Relaxed structures: KFeCr2O8

One point defect at a time was put into KFeCr2O8: O vacancy (site 3 of 3); Fe-on-Cr antisite; Fe interstitial. The perfect cell has 36 atoms. Its lattice was held, and the atoms relaxed.

KFeCr2O8 (C2/m), spin-polarized, not the ground state, relaxed in r2SCAN+rVV10:
{"group": "C2/m", "cell": {"a": 8.43, "b": 5.487, "c": 7.561, "beta": 96.16}, "sites": [["Cr", "4i", 0.1185, 0.5, 0.2922], ["Fe", "2c", 0, 0, 0.5], ["K", "2a", 0, 0, 0], ["O", "4i", 0.1815, 0.5, 0.1005], ["O", "4i", 0.2335, 0, 0.5485], ["O", "8j", 0.0092, 0.2507, 0.3129]]}

A neutral Fe-on-Cr antisite in KFeCr2O8 (C2/m), 36-atom cell, spin-polarized, not the ground state, relaxed in r2SCAN:
36
Lattice="-8.6298 0 0.0733 3.7307 -2.7439 7.6103 -4.3149 8.2316 0.0366" pbc="T T T"
O -2.765 0.004 0.799
O -7.103 2.753 0.834
O -2.787 5.475 0.793
Cr -3.391 0 2.267
Cr -7.717 2.748 2.308
Cr -3.402 5.483 2.266
O -0.013 1.373 2.425
O -4.324 1.368 2.452
O -8.653 4.112 2.502
O -4.338 4.12 2.464
O -8.636 6.861 2.486
O -4.325 6.861 2.457
O -2.213 -0.001 3.409
O -6.534 2.751 3.44
O -2.219 5.481 3.398
Fe -0.291 -0.001 3.818
Fe -4.61 2.733 3.863
Fe -8.926 5.5 3.9
O -6.991 0 4.292
O -2.693 2.743 4.297
O -7.008 5.489 4.336
O -4.878 -1.362 5.249
O -0.563 -1.38 5.218
O -4.879 1.363 5.25
O -0.564 1.38 5.218
O -9.206 4.118 5.301
O -4.891 4.113 5.265
Fe -5.826 0 5.446
Cr -1.499 2.744 5.422
Cr -5.813 5.487 5.46
O -6.438 0 6.923
O -2.104 2.736 6.899
O -6.416 5.496 6.938
K -0.603 0.003 7.642
K -4.894 -2.724 7.679
K -4.901 2.721 7.68

A neutral Fe-on-Cr antisite in KFeCr2O8 (C2/m), 36-atom cell, spin-polarized, not the ground state, relaxed in PBEsol:
36
Lattice="-8.7056 0 -0.0061 3.8337 -2.734 7.6456 -4.3528 8.2019 -0.0031" pbc="T T T"
O -2.747 0.01 0.754
O -7.122 2.751 0.755
O -2.772 5.44 0.752
Cr -3.359 0.001 2.233
Cr -7.72 2.74 2.241
Cr -3.368 5.46 2.238
O -8.644 1.359 2.437
O -4.292 1.373 2.429
O -8.659 4.106 2.45
O -8.638 6.826 2.418
O -4.288 6.845 2.433
O -4.308 4.095 2.455
O -2.158 5.461 3.347
O -2.155 -0.001 3.359
O -6.513 2.742 3.352
Fe -0.268 -0.002 3.807
Fe -4.611 2.724 3.827
Fe -8.963 5.48 3.821
O -7.092 0 4.285
O -2.723 2.739 4.301
O -7.075 5.463 4.299
O -4.923 -1.369 5.158
O -0.574 -1.368 5.193
O -4.925 1.371 5.163
O -0.576 1.367 5.192
O -4.936 4.088 5.21
O -0.582 4.114 5.208
Fe -5.872 0 5.392
Cr -1.506 2.736 5.409
Cr -5.859 5.466 5.408
O -6.426 -0.002 6.902
O -2.096 2.725 6.898
O -6.451 5.48 6.896
K -4.868 -2.703 7.63
K -0.525 0.009 7.636
K -4.874 2.694 7.634

A neutral Fe-on-Cr antisite in KFeCr2O8 (C2/m), 36-atom cell, spin-polarized, not the ground state, relaxed in r2SCAN+rVV10:
36
Lattice="-8.4284 0 0.1712 3.5559 -2.7435 7.4465 -4.2142 8.2304 0.0856" pbc="T T T"
O -2.738 0.003 0.815
O -2.752 5.474 0.813
O -6.968 2.753 0.903
Cr -3.403 0 2.266
Cr -3.411 5.483 2.267
O -4.338 1.369 2.434
O -0.125 1.373 2.359
Cr -7.625 2.748 2.358
O -4.352 4.12 2.446
O -4.335 6.861 2.439
O -8.564 4.112 2.533
O -8.55 6.86 2.517
O -2.262 -0.001 3.446
O -2.268 5.48 3.441
O -6.483 2.751 3.531
Fe -0.329 -0.001 3.762
Fe -4.547 2.733 3.853
Fe -8.762 5.498 3.939
O -6.815 0.001 4.24
O -2.616 2.743 4.189
O -6.831 5.487 4.276
O -4.74 -1.362 5.248
O -0.525 -1.38 5.171
O -4.738 1.361 5.248
O -0.527 1.379 5.171
O -8.964 4.117 5.349
O -4.75 4.112 5.265
Fe -5.689 0 5.432
Cr -1.463 2.745 5.355
Cr -5.677 5.485 5.442
O -2.11 2.738 6.814
O -6.338 0.001 6.893
O -6.322 5.492 6.902
K -0.678 0.003 7.526
K -4.867 -2.727 7.613
K -4.872 2.724 7.614

A neutral Fe interstitial in KFeCr2O8 (C2/m), 36-atom cell, spin-polarized, not the ground state, relaxed in r2SCAN (doubtful):
37
Lattice="-8.6298 0 0.0733 3.7307 -2.7439 7.6103 -4.3149 8.2316 0.0366" pbc="T T T"
K -3.837 2.824 0.136
K -4.359 8.15 0.11
O -2.818 0.098 0.677
O -2.837 5.589 0.844
O -6.972 2.577 0.856
Cr -3.46 0.021 2.137
Cr -7.648 2.693 2.308
Cr -3.402 5.523 2.343
O -4.376 1.378 2.41
O -8.563 4.084 2.391
O -8.65 6.856 2.388
O -0.001 1.373 2.532
O -4.315 4.138 2.457
O -4.366 6.848 2.654
O -2.291 0.021 3.366
O -2.179 5.504 3.438
O -6.514 2.716 3.498
Fe -4.588 2.742 3.835
Fe -8.872 5.464 3.799
Fe -0.252 0.037 3.932
O -2.672 2.898 4.164
O -6.968 5.329 4.182
O -7.072 0.006 4.618
O -4.489 -1.275 5.218
Fe -2.878 -0.035 5.227
O -9.108 4.029 5.233
O -4.789 4.224 5.235
O -4.479 1.244 5.256
O -1.068 1.246 5.413
Cr -1.623 2.874 5.417
O -1.142 -1.208 5.457
Cr -5.955 5.367 5.463
Cr -5.705 -0.021 5.586
O -2.346 3.128 6.817
O -6.715 5.076 6.833
O -6.039 -0.023 7.152
K -4.992 2.77 7.646

A neutral Fe interstitial in KFeCr2O8 (C2/m), 36-atom cell, spin-polarized, not the ground state, relaxed in PBEsol:
37
Lattice="-8.7056 0 -0.0061 3.8337 -2.734 7.6456 -4.3528 8.2019 -0.0031" pbc="T T T"
K -4 2.853 0.072
K -4.449 8.016 0.093
O -2.777 0.108 0.703
O -6.928 2.582 0.736
O -2.884 5.685 0.822
Cr -3.444 0.038 2.158
Cr -7.609 2.66 2.194
O -8.575 4.036 2.281
Cr -3.393 5.526 2.337
O -8.672 6.84 2.348
O -4.375 1.38 2.407
O -4.252 4.093 2.411
O -8.555 1.305 2.457
O -4.384 6.802 2.765
O -2.29 0.076 3.409
O -6.479 2.728 3.395
O -2.119 5.457 3.375
Fe -8.932 5.344 3.644
Fe -4.576 2.803 3.792
Fe -0.15 0.102 3.95
O -7.056 5.32 4.089
O -2.684 2.824 4.227
O -7.024 0.001 4.557
O -9.245 4.118 5.141
O -4.831 4.298 5.143
O -4.612 -1.379 5.209
Fe -3.07 -0.178 5.157
O -4.511 1.261 5.225
O -0.692 1.368 5.3
Cr -1.541 2.825 5.407
Cr -6.06 5.387 5.391
O -1.334 -1.12 5.525
Cr -5.668 -0.026 5.521
O -6.827 4.98 6.729
O -2.204 2.937 6.868
O -6.1 0.014 7.06
K -4.937 2.825 7.591

A neutral Fe interstitial in KFeCr2O8 (C2/m), 36-atom cell, spin-polarized, not the ground state, relaxed in r2SCAN+rVV10:
37
Lattice="-8.4284 0 0.1712 3.5559 -2.7435 7.4465 -4.2142 8.2304 0.0856" pbc="T T T"
K -4.264 8.174 0.125
K -3.74 2.834 0.228
O -2.848 0.079 0.647
O -6.825 2.652 0.915
O -2.777 5.52 0.862
Cr -3.49 0.014 2.108
Cr -7.548 2.718 2.349
Cr -3.4 5.506 2.339
O -4.383 1.384 2.408
O -0.095 1.383 2.412
O -8.563 6.841 2.445
O -8.476 4.095 2.456
O -4.333 4.142 2.472
O -4.354 6.852 2.57
O -2.306 0.015 3.328
O -2.229 5.507 3.492
O -6.46 2.718 3.583
Fe -0.325 0.034 3.806
Fe -4.531 2.719 3.85
Fe -8.714 5.487 3.872
O -2.614 2.878 4.089
O -6.809 5.348 4.18
O -6.884 0.005 4.472
O -4.391 -1.276 5.247
Fe -2.778 -0.027 5.21
O -4.383 1.241 5.275
O -1.017 1.24 5.348
O -8.878 4.03 5.294
O -4.664 4.204 5.25
O -1.058 -1.215 5.388
Cr -1.582 2.864 5.363
Cr -5.801 5.373 5.474
Cr -5.635 -0.02 5.561
O -2.319 3.103 6.758
O -6.569 5.111 6.846
O -6.031 -0.023 7.114
K -4.943 2.738 7.582
